Crystal record: In3Ga2AsN6 (P3m1)

This crystal was modelled from In3Ga2AlN6 (P3m1; itself made from InN by substitution) by replacing Al by As.

Method
The geometry is from PBE (VASP, 520 eV cutoff) under symmetry constraints. Values from the machine-learned potential PET-OMAD-S follow a separate relaxation.

Computing times, on virtual CPUs of a shared server
Method | k-points | One run
PBE (VASP) | 11×11×2 | 3.8 min on 1 CPU
LAK (VASP) | 11×11×2 | 16 min on 2 CPUs
PET-OMAD-S | n/a | under 1 s on 1 CPU
One run is the wall time to compute the 12-atom cell from scratch, at fixed geometry with those k-points, plus any analysis of its bands, orbitals and charges, which differs between methods.

A machine-learned potential finds that this structure, once disturbed, distorts and gains at least 58 meV per atom. The density of states is a broadened average over interpolated bands, and can be 20% or more from the value at the Fermi level itself.

Structure
The crystal is trigonal, P3m1 (No. 156), with a = 3.511 Å, c = 16.227 Å. Its sites are N 1b (1/3, 2/3, 0.3192), 1c (2/3, 1/3, 0.1316), 1b (1/3, 2/3, 0.6119), 1c (2/3, 1/3, 0.4576), 1b (1/3, 2/3, 0.9506), 1c (2/3, 1/3, 0.7952); As 1c (2/3, 1/3, 0.3377); Ga 1b (1/3, 2/3, 0.4926), 1b (1/3, 2/3, 0.8301); In 1b (1/3, 2/3, 0.1775), 1c (2/3, 1/3, 0.9960), 1c (2/3, 1/3, 0.6601).

Properties
Method | Formation energy (eV/atom) | Volume per atom (Å³) | Bulk modulus (GPa) | Density of states within 0.4 eV of E_F (states/eV per atom)
PBE | 0.110 | 14.43 | n/a | 0.07
PET-OMAD-S | −0.001 | 13.90 | 136 | n/a

It has no band gap in PBE. The tight-binding model GFN1-xTB disagrees on the bulk modulus, giving 84 GPa.

Stability
At 0 K, PET-OMAD-S finds it unstable, with imaginary vibration in a supercell of 48 atoms (down to 495i cm⁻¹). In PBE it is unstable against its elements.